Relaxed structures: SiO2

Biaxial strain was applied to SiO2 in the (11-20) plane. Positive strain is tensile. The atoms and the rest of the lattice relaxed, so that the only stress is the imposed one.

SiO2 (P6222), -2% biaxial strain in the (11-20) plane, relaxed in r2SCAN (VASP):
{"group": "C222", "cell": {"a": 5.168, "b": 8.593, "c": 5.433}, "sites": [["O", "4g", 0, 0.2076, 0], ["O", "8l", 0.1884, 0.3978, 0.6687], ["Si", "2c", 0, 0.5, 0.5], ["Si", "4k", 0.25, 0.25, 0.8376]]}

SiO2 (P6222), -2% biaxial strain in the (11-20) plane, relaxed in PBE (GPAW):
{"group": "C222", "cell": {"a": 5.238, "b": 8.709, "c": 5.501}, "sites": [["O", "4g", 0, 0.2065, 0], ["O", "8l", 0.1902, 0.3985, 0.6687], ["Si", "2c", 0, 0.5, 0.5], ["Si", "4k", 0.25, 0.25, 0.8375]]}

SiO2 (P6222), -2% biaxial strain in the (11-20) plane, relaxed in r2SCAN+D4 (VASP):
{"group": "C222", "cell": {"a": 5.161, "b": 8.583, "c": 5.432}, "sites": [["O", "4g", 0, 0.2074, 0], ["O", "8l", 0.1887, 0.398, 0.6688], ["Si", "2c", 0, 0.5, 0.5], ["Si", "4k", 0.25, 0.25, 0.8376]]}

SiO2 (P6222), -1% biaxial strain in the (11-20) plane, relaxed in r2SCAN (VASP):
{"group": "C222", "cell": {"a": 5.115, "b": 8.68, "c": 5.489}, "sites": [["O", "4g", 0, 0.2081, 0], ["O", "8l", 0.1879, 0.3968, 0.6676], ["Si", "2c", 0, 0.5, 0.5], ["Si", "4k", 0.25, 0.25, 0.8353]]}

SiO2 (P6222), -1% biaxial strain in the (11-20) plane, relaxed in PBE (GPAW):
{"group": "C222", "cell": {"a": 5.184, "b": 8.798, "c": 5.557}, "sites": [["O", "4g", 0, 0.207, 0], ["O", "8l", 0.1897, 0.3974, 0.6676], ["Si", "2c", 0, 0.5, 0.5], ["Si", "4k", 0.25, 0.25, 0.8353]]}

SiO2 (P6222), -1% biaxial strain in the (11-20) plane, relaxed in r2SCAN+D4 (VASP):
{"group": "C222", "cell": {"a": 5.108, "b": 8.67, "c": 5.487}, "sites": [["O", "4g", 0, 0.2079, 0], ["O", "8l", 0.1882, 0.3969, 0.6676], ["Si", "2c", 0, 0.5, 0.5], ["Si", "4k", 0.25, 0.25, 0.8353]]}

SiO2 (P6222), +1% biaxial strain in the (11-20) plane, relaxed in r2SCAN (VASP):
{"group": "C222", "cell": {"a": 5.01, "b": 8.856, "c": 5.6}, "sites": [["O", "4g", 0, 0.2087, 0], ["O", "8l", 0.1865, 0.3948, 0.666], ["Si", "2c", 0, 0.5, 0.5], ["Si", "4k", 0.25, 0.25, 0.8315]]}

SiO2 (P6222), +1% biaxial strain in the (11-20) plane, relaxed in PBE (GPAW):
{"group": "C222", "cell": {"a": 5.078, "b": 8.976, "c": 5.669}, "sites": [["O", "4g", 0, 0.2075, 0], ["O", "8l", 0.1881, 0.3953, 0.666], ["Si", "2c", 0, 0.5, 0.5], ["Si", "4k", 0.25, 0.25, 0.8316]]}

SiO2 (P6222), +1% biaxial strain in the (11-20) plane, relaxed in r2SCAN+D4 (VASP):
{"group": "C222", "cell": {"a": 5.005, "b": 8.845, "c": 5.598}, "sites": [["O", "4g", 0, 0.2085, 0], ["O", "8l", 0.1868, 0.3949, 0.6659], ["Si", "2c", 0, 0.5, 0.5], ["Si", "4k", 0.25, 0.25, 0.8315]]}

SiO2 (P6222), +2% biaxial strain in the (11-20) plane, relaxed in r2SCAN (VASP):
{"group": "C222", "cell": {"a": 4.959, "b": 8.943, "c": 5.655}, "sites": [["O", "4g", 0, 0.2087, 0], ["O", "8l", 0.1855, 0.3939, 0.6654], ["Si", "2c", 0, 0.5, 0.5], ["Si", "4k", 0.25, 0.25, 0.8299]]}

SiO2 (P6222), +2% biaxial strain in the (11-20) plane, relaxed in PBE (GPAW):
{"group": "C222", "cell": {"a": 5.026, "b": 9.064, "c": 5.725}, "sites": [["O", "4g", 0, 0.2075, 0], ["O", "8l", 0.187, 0.3944, 0.6655], ["Si", "2c", 0, 0.5, 0.5], ["Si", "4k", 0.25, 0.25, 0.83]]}

SiO2 (P6222), +2% biaxial strain in the (11-20) plane, relaxed in r2SCAN+D4 (VASP):
{"group": "C222", "cell": {"a": 4.954, "b": 8.933, "c": 5.654}, "sites": [["O", "4g", 0, 0.2085, 0], ["O", "8l", 0.1858, 0.394, 0.6654], ["Si", "2c", 0, 0.5, 0.5], ["Si", "4k", 0.25, 0.25, 0.8299]]}

SiO2 (P6222), +2% biaxial strain in the (11-20) plane, other dimensions held, relaxed in r2SCAN (VASP):
{"group": "C222", "cell": {"a": 5.062, "b": 8.943, "c": 5.655}, "sites": [["O", "4g", 0, 0.2111, 0], ["O", "8l", 0.1829, 0.3937, 0.6661], ["Si", "2c", 0, 0.5, 0.5], ["Si", "4k", 0.25, 0.25, 0.8316]]}

SiO2 (P6222), +2% biaxial strain in the (11-20) plane, other dimensions held, relaxed in PBE (GPAW):
{"group": "C222", "cell": {"a": 5.131, "b": 9.064, "c": 5.725}, "sites": [["O", "4g", 0, 0.21, 0], ["O", "8l", 0.1844, 0.3942, 0.6661], ["Si", "2c", 0, 0.5, 0.5], ["Si", "4k", 0.25, 0.25, 0.8317]]}

SiO2 (P6222), +2% biaxial strain in the (11-20) plane, other dimensions held, relaxed in r2SCAN+D4 (VASP):
{"group": "C222", "cell": {"a": 5.056, "b": 8.933, "c": 5.654}, "sites": [["O", "4g", 0, 0.2109, 0], ["O", "8l", 0.1833, 0.3938, 0.666], ["Si", "2c", 0, 0.5, 0.5], ["Si", "4k", 0.25, 0.25, 0.8316]]}
